Crystal record: Sc4BSe3 (Cmmm)

This crystal was built from Sc4CSe3 (Cmmm) by replacing C by B.

The DFT code relaxed the cell in r2SCAN, with the DFT code's soft PAW datasets, plane waves to 500 eV, Gaussian smearing of 0.1 eV. A copy was also relaxed with PBEsol and the machine-learned potential MACE-MPA-0.

Computing times, on virtual CPUs of a shared AMD EPYC server
Method | k-points | One run
r2SCAN | 6×6×10 | 70 s on 1 CPU
PBEsol | 6×6×10 | 38 s on 1 CPU
r2SCAN+D3(BJ) | 6×6×10 | 35 s on 1 CPU
HSE06 | 5×5×8 | 59 s on 4 CPUs
MACE-MPA-0 | n/a | under 1 s on 1 CPU
One run is the wall time to compute the 8-atom cell from scratch, at fixed geometry with those k-points, plus any analysis of its bands, orbitals and charges, which differs between methods.

The resistivity is only the part that phonons cause in a perfect, ordered crystal, by the Boltzmann equation with harmonic phonons and no thermal expansion. In tests, half of 74 compounds measured 1.1 to 2 times r2SCAN's value, or 1.2 to 2.1 times PBEsol's, in part from their defects. A quarter measured more, carbides often several times as much, and a few about a third less than was computed. The mean over directions is the inverse of the mean conductivity, and is near a polycrystal's value.

Orthorhombic, Cmmm (No. 65), with a = 7.657 Å, b = 10.729 Å, c = 3.731 Å
B 2c (0, 1/2, 1/2)
Sc 4g (0.284, 0, 0), 4j (0, 0.2765, 1/2)
Se 2d (0, 0, 1/2), 4e (1/4, 1/4, 0)

Property | Method and value
Formation energy (eV/atom) | r2SCAN gives −1.582, PBEsol gives −1.420, MACE-MPA-0 gives −1.372
Volume per atom (Å³) | r2SCAN gives 19.16, PBEsol gives 18.46, MACE-MPA-0 gives 19.02
Resistivity from phonons at 300 K (mean over directions), in μΩ cm | r2SCAN gives 26.5, PBEsol gives 24.0
Bulk modulus (GPa) | PBEsol gives 93, MACE-MPA-0 gives 88

It has no band gap in r2SCAN, and the states at the Fermi level are mainly Sc d. It has none in HSE06 either.

At 0 K, r2SCAN finds no imaginary vibration in a supercell of 128 atoms.